Relaxed structures: ScCuO2

In ScCuO2, a fraction x of the Sc atoms was replaced by In. Every composition used one cell of 12 atoms with 3 of these sites, and the atoms and the lattice relaxed.

ScCuO2 (C2/m), relaxed in PBEsol (VASP):
{"group": "C2/m", "cell": {"a": 5.554, "b": 3.207, "c": 5.957, "beta": 108.12}, "sites": [["Cu", "2a", 0, 0, 0], ["O", "4i", 0.1069, 0, 0.3209], ["Sc", "2d", 0, 0.5, 0.5]]}

ScCuO2 (started in C2/m), relaxed in LDA+U (our DFT code):
{"group": "R-3m", "cell": {"a": 3.158, "c": 16.999}, "sites": [["Cu", "3a", 0, 0, 0], ["O", "6c", 0, 0, 0.1074], ["Sc", "3b", 0, 0, 0.5]]}

ScCuO2 (C2/m), relaxed in r2SCAN (our DFT code):
{"group": "C2/m", "cell": {"a": 5.57, "b": 3.216, "c": 5.973, "beta": 108.12}, "sites": [["Cu", "2a", 0, 0, 0], ["O", "4i", 0.1069, 0, 0.3209], ["Sc", "2d", 0, 0.5, 0.5]]}

ScCuO2 (C2/m), relaxed in LDA (CP2K):
{"group": "C2/m", "cell": {"a": 5.487, "b": 3.168, "c": 5.913, "beta": 107.99}, "sites": [["Cu", "2a", 0, 0, 0], ["O", "4i", 0.1073, 0, 0.3216], ["Sc", "2d", 0, 0.5, 0.5]]}

Sc2InCu3O6 (C2/m), relaxed in LDA+U (our DFT code):
{"group": "C2/m", "cell": {"a": 5.527, "b": 9.577, "c": 6.004, "beta": 107.78}, "sites": [["Cu", "2a", 0, 0, 0], ["Cu", "4g", 0, 0.3259, 0], ["In", "2d", 0, 0.5, 0.5], ["O", "4i", 0.0984, 0, 0.3197], ["O", "8j", 0.1112, 0.3287, 0.3197], ["Sc", "4h", 0, 0.1667, 0.5]]}

Sc2InCu3O6 (C2/m), relaxed in LDA (CP2K):
{"group": "C2/m", "cell": {"a": 5.559, "b": 9.634, "c": 5.963, "beta": 108.0}, "sites": [["Cu", "2a", 0, 0, 0], ["Cu", "4g", 0, 0.325, 0], ["In", "2d", 0, 0.5, 0.5], ["O", "4i", 0.0968, 0, 0.3191], ["O", "8j", 0.1117, 0.328, 0.3191], ["Sc", "4h", 0, 0.1667, 0.5]]}

ScIn2Cu3O6 (C2/m), relaxed in LDA+U (our DFT code):
{"group": "C2/m", "cell": {"a": 5.59, "b": 9.685, "c": 6.044, "beta": 107.9}, "sites": [["Cu", "2b", 0, 0.5, 0], ["Cu", "4g", 0, 0.1615, 0], ["In", "4h", 0, 0.3333, 0.5], ["O", "4i", 0.1139, 0.5, 0.3181], ["O", "8j", 0.1025, 0.1627, 0.3183], ["Sc", "2c", 0, 0, 0.5]]}

ScIn2Cu3O6 (C2/m), relaxed in LDA (CP2K):
{"group": "C2/m", "cell": {"a": 5.639, "b": 9.77, "c": 6.0, "beta": 108.19}, "sites": [["Cu", "2b", 0, 0.5, 0], ["Cu", "4g", 0, 0.1604, 0], ["In", "4h", 0, 0.3333, 0.5], ["O", "4i", 0.1151, 0.5, 0.3175], ["O", "8j", 0.1017, 0.1619, 0.3178], ["Sc", "2c", 0, 0, 0.5]]}

InCuO2 (started in R-3m), relaxed in LDA+U (our DFT code):
{"group": "C2/m", "cell": {"a": 5.644, "b": 3.258, "c": 6.077, "beta": 108.0}, "sites": [["Cu", "2a", 0, 0, 0], ["In", "2d", 0, 0.5, 0.5], ["O", "4i", 0.1058, 0, 0.3172]]}
